Relaxed structures: Ga4Al3InAs6Sb2

A uniaxial stress strained Ga4Al3InAs6Sb2 along [100]. Positive strain is tensile. Indices refer to the conventional cell of the ordered crystal (Cm). The atoms and the rest of the lattice relaxed, so that the only stress is the imposed one.

Ga4Al3InAs6Sb2 (Cm), relaxed in HSE06 (VASP):
{"group": "Cm", "cell": {"a": 14.322, "b": 8.272, "c": 8.27, "beta": 125.16}, "sites": [["Al", "2a", 0.0042, 0, 0.7449], ["Al", "2a", 0.0044, 0, 0.2648], ["Al", "2a", 0.0052, 0.5, 0.765], ["As", "2a", 0.3694, 0, 0.8591], ["As", "2a", 0.3744, 0.5, 0.375], ["As", "4b", 0.1245, 0.2497, 0.8747], ["As", "4b", 0.1291, 0.2404, 0.3792], ["Ga", "4b", 0.2458, 0.2428, 0.7454], ["Ga", "4b", 0.2462, 0.2571, 0.2457], ["In", "2a", 0.004, 0.5, 0.2436], ["Sb", "2a", 0.3719, 0, 0.3808], ["Sb", "2a", 0.3755, 0.5, 0.8764]]}

Ga4Al3InAs6Sb2 (Cm), -1.2% uniaxial strain along [100], relaxed in HSE06 (VASP):
{"group": "Cm", "cell": {"a": 14.151, "b": 8.304, "c": 8.268, "beta": 124.96}, "sites": [["Al", "2a", 0.4945, 0, 0.2352], ["Al", "2a", 0.4955, 0.5, 0.7355], ["Al", "2a", 0.4958, 0.5, 0.2555], ["As", "2a", 0.1259, 0, 0.6246], ["As", "2a", 0.1309, 0.5, 0.1407], ["As", "4b", 0.371, 0.2597, 0.6203], ["As", "4b", 0.3757, 0.2505, 0.1249], ["Ga", "4b", 0.2536, 0.2431, 0.7547], ["Ga", "4b", 0.2542, 0.2572, 0.255], ["In", "2a", 0.4956, 0, 0.7572], ["Sb", "2a", 0.1248, 0, 0.1231], ["Sb", "2a", 0.128, 0.5, 0.6185]]}

Ga4Al3InAs6Sb2 (Cm), -1.2% uniaxial strain along [100], relaxed in PBEsol (GPAW):
{"group": "Cm", "cell": {"a": 14.149, "b": 8.299, "c": 8.268, "beta": 125.01}, "sites": [["Al", "2a", 0.4942, 0, 0.2346], ["Al", "2a", 0.4959, 0.5, 0.2558], ["Al", "2a", 0.4959, 0.5, 0.7355], ["As", "2a", 0.1261, 0, 0.6247], ["As", "2a", 0.1311, 0.5, 0.1412], ["As", "4b", 0.3713, 0.2595, 0.6207], ["As", "4b", 0.3758, 0.2506, 0.1247], ["Ga", "4b", 0.2534, 0.2438, 0.7544], ["Ga", "4b", 0.2542, 0.2561, 0.2547], ["In", "2a", 0.4958, 0, 0.7583], ["Sb", "2a", 0.1244, 0, 0.1227], ["Sb", "2a", 0.1273, 0.5, 0.6181]]}

Ga4Al3InAs6Sb2 (Cm), -1.2% uniaxial strain along [100], relaxed in r2SCAN (VASP):
{"group": "Cm", "cell": {"a": 14.149, "b": 8.302, "c": 8.268, "beta": 124.99}, "sites": [["Al", "2a", 0.4943, 0, 0.2345], ["Al", "2a", 0.4955, 0.5, 0.7349], ["Al", "2a", 0.4957, 0.5, 0.2554], ["As", "2a", 0.1259, 0, 0.6244], ["As", "2a", 0.1317, 0.5, 0.1425], ["As", "4b", 0.3708, 0.2601, 0.6203], ["As", "4b", 0.3758, 0.2505, 0.1245], ["Ga", "4b", 0.2533, 0.2434, 0.7542], ["Ga", "4b", 0.2546, 0.2568, 0.2552], ["In", "2a", 0.4955, 0, 0.7586], ["Sb", "2a", 0.1249, 0, 0.1229], ["Sb", "2a", 0.1275, 0.5, 0.6184]]}

Ga4Al3InAs6Sb2 (Cm), +1.2% uniaxial strain along [100], relaxed in HSE06 (VASP):
{"group": "Cm", "cell": {"a": 14.357, "b": 8.24, "c": 8.273, "beta": 124.6}, "sites": [["Al", "2a", 0.4952, 0, 0.7558], ["Al", "2a", 0.4956, 0.5, 0.2563], ["Al", "2a", 0.496, 0.5, 0.7372], ["As", "2a", 0.1254, 0, 0.6254], ["As", "2a", 0.1303, 0.5, 0.12], ["As", "4b", 0.3707, 0.2597, 0.1202], ["As", "4b", 0.3755, 0.2501, 0.625], ["Ga", "4b", 0.2541, 0.2427, 0.754], ["Ga", "4b", 0.2542, 0.2572, 0.2543], ["In", "2a", 0.4961, 0, 0.2374], ["Sb", "2a", 0.1243, 0, 0.1244], ["Sb", "2a", 0.1282, 0.5, 0.6367]]}

Ga4Al3InAs6Sb2 (Cm), +1.2% uniaxial strain along [100], relaxed in PBEsol (GPAW):
{"group": "Cm", "cell": {"a": 14.35, "b": 8.236, "c": 8.27, "beta": 124.59}, "sites": [["Al", "2a", 0.495, 0, 0.7559], ["Al", "2a", 0.496, 0.5, 0.7371], ["Al", "2a", 0.4962, 0.5, 0.2575], ["As", "2a", 0.1256, 0, 0.6258], ["As", "2a", 0.1308, 0.5, 0.1199], ["As", "4b", 0.371, 0.2597, 0.1204], ["As", "4b", 0.3755, 0.2501, 0.6252], ["Ga", "4b", 0.2538, 0.2435, 0.7538], ["Ga", "4b", 0.2542, 0.2562, 0.2547], ["In", "2a", 0.4962, 0, 0.2361], ["Sb", "2a", 0.124, 0, 0.1241], ["Sb", "2a", 0.1274, 0.5, 0.6352]]}

Ga4Al3InAs6Sb2 (Cm), +1.2% uniaxial strain along [100], relaxed in r2SCAN (VASP):
{"group": "Cm", "cell": {"a": 14.358, "b": 8.242, "c": 8.274, "beta": 124.62}, "sites": [["Al", "2a", 0.4951, 0, 0.756], ["Al", "2a", 0.4957, 0.5, 0.2571], ["Al", "2a", 0.4958, 0.5, 0.7369], ["As", "2a", 0.1256, 0, 0.6258], ["As", "2a", 0.131, 0.5, 0.1199], ["As", "4b", 0.3705, 0.2602, 0.1201], ["As", "4b", 0.3755, 0.2501, 0.6253], ["Ga", "4b", 0.254, 0.243, 0.7539], ["Ga", "4b", 0.2543, 0.257, 0.2545], ["In", "2a", 0.4959, 0, 0.236], ["Sb", "2a", 0.1244, 0, 0.1247], ["Sb", "2a", 0.1281, 0.5, 0.6361]]}

Ga4Al3InAs6Sb2 (Cm), +2.4% uniaxial strain along [100], relaxed in HSE06 (VASP):
{"group": "Cm", "cell": {"a": 14.372, "b": 8.218, "c": 8.282, "beta": 123.94}, "sites": [["Al", "2a", 0.004, 0, 0.2623], ["Al", "2a", 0.0043, 0, 0.7432], ["Al", "2a", 0.0044, 0.5, 0.2433], ["As", "2a", 0.3697, 0, 0.8803], ["As", "2a", 0.3747, 0.5, 0.3752], ["As", "4b", 0.1246, 0.2501, 0.3755], ["As", "4b", 0.1295, 0.2402, 0.8805], ["Ga", "4b", 0.2458, 0.2573, 0.2455], ["Ga", "4b", 0.2458, 0.2428, 0.7454], ["In", "2a", 0.0038, 0.5, 0.7615], ["Sb", "2a", 0.3718, 0, 0.3641], ["Sb", "2a", 0.3758, 0.5, 0.8764]]}

Ga4Al3InAs6Sb2 (Cm), +2.4% uniaxial strain along [100], relaxed in PBEsol (GPAW):
{"group": "Cm", "cell": {"a": 14.36, "b": 8.208, "c": 8.273, "beta": 123.88}, "sites": [["Al", "2a", 0.0038, 0, 0.7421], ["Al", "2a", 0.004, 0, 0.2623], ["Al", "2a", 0.0047, 0.5, 0.2431], ["As", "2a", 0.3694, 0, 0.8806], ["As", "2a", 0.3746, 0.5, 0.375], ["As", "4b", 0.1246, 0.2501, 0.3755], ["As", "4b", 0.1291, 0.2403, 0.8802], ["Ga", "4b", 0.2458, 0.2438, 0.7448], ["Ga", "4b", 0.2461, 0.2566, 0.2455], ["In", "2a", 0.0037, 0.5, 0.7626], ["Sb", "2a", 0.3724, 0, 0.3653], ["Sb", "2a", 0.3761, 0.5, 0.8768]]}

Ga4Al3InAs6Sb2 (Cm), +2.4% uniaxial strain along [100], relaxed in r2SCAN (VASP):
{"group": "Cm", "cell": {"a": 14.369, "b": 8.216, "c": 8.28, "beta": 123.93}, "sites": [["Al", "2a", 0.0042, 0, 0.2626], ["Al", "2a", 0.0043, 0, 0.7427], ["Al", "2a", 0.0046, 0.5, 0.2432], ["As", "2a", 0.3692, 0, 0.8805], ["As", "2a", 0.3746, 0.5, 0.375], ["As", "4b", 0.1246, 0.2501, 0.3753], ["As", "4b", 0.1297, 0.2397, 0.8805], ["Ga", "4b", 0.2457, 0.2429, 0.745], ["Ga", "4b", 0.2459, 0.2572, 0.2454], ["In", "2a", 0.0039, 0.5, 0.7627], ["Sb", "2a", 0.3718, 0, 0.3645], ["Sb", "2a", 0.3757, 0.5, 0.8763]]}

Ga4Al3InAs6Sb2 (Cm), +2.4% uniaxial strain along [100], other dimensions held, relaxed in HSE06 (VASP):
{"group": "Cm", "cell": {"a": 14.389, "b": 8.273, "c": 8.337, "beta": 124.24}, "sites": [["Al", "2a", 0.0039, 0, 0.2622], ["Al", "2a", 0.0043, 0, 0.7434], ["Al", "2a", 0.0044, 0.5, 0.2435], ["As", "2a", 0.3699, 0, 0.8803], ["As", "2a", 0.3747, 0.5, 0.3751], ["As", "4b", 0.1246, 0.25, 0.3754], ["As", "4b", 0.1294, 0.2403, 0.8802], ["Ga", "4b", 0.2458, 0.2571, 0.2455], ["Ga", "4b", 0.2459, 0.2428, 0.7456], ["In", "2a", 0.0038, 0.5, 0.7615], ["Sb", "2a", 0.3719, 0, 0.3641], ["Sb", "2a", 0.3758, 0.5, 0.8763]]}

Ga4Al3InAs6Sb2 (Cm), +2.4% uniaxial strain along [100], other dimensions held, relaxed in PBEsol (GPAW):
{"group": "Cm", "cell": {"a": 14.377, "b": 8.266, "c": 8.335, "beta": 124.22}, "sites": [["Al", "2a", 0.0038, 0, 0.7423], ["Al", "2a", 0.004, 0, 0.2623], ["Al", "2a", 0.0047, 0.5, 0.2434], ["As", "2a", 0.3696, 0, 0.8805], ["As", "2a", 0.3746, 0.5, 0.3749], ["As", "4b", 0.1246, 0.25, 0.3754], ["As", "4b", 0.1291, 0.2404, 0.88], ["Ga", "4b", 0.2458, 0.2437, 0.7451], ["Ga", "4b", 0.2461, 0.2565, 0.2455], ["In", "2a", 0.0036, 0.5, 0.7624], ["Sb", "2a", 0.3725, 0, 0.3653], ["Sb", "2a", 0.3761, 0.5, 0.8767]]}

Ga4Al3InAs6Sb2 (Cm), +2.4% uniaxial strain along [100], other dimensions held, relaxed in r2SCAN (VASP):
{"group": "Cm", "cell": {"a": 14.384, "b": 8.271, "c": 8.337, "beta": 124.24}, "sites": [["Al", "2a", 0.0042, 0, 0.2626], ["Al", "2a", 0.0043, 0, 0.7428], ["Al", "2a", 0.0046, 0.5, 0.2434], ["As", "2a", 0.3693, 0, 0.8805], ["As", "2a", 0.3747, 0.5, 0.3749], ["As", "4b", 0.1246, 0.2501, 0.3751], ["As", "4b", 0.1295, 0.2398, 0.8802], ["Ga", "4b", 0.2457, 0.2429, 0.7453], ["Ga", "4b", 0.2459, 0.257, 0.2455], ["In", "2a", 0.0039, 0.5, 0.7627], ["Sb", "2a", 0.3719, 0, 0.3645], ["Sb", "2a", 0.3758, 0.5, 0.8762]]}
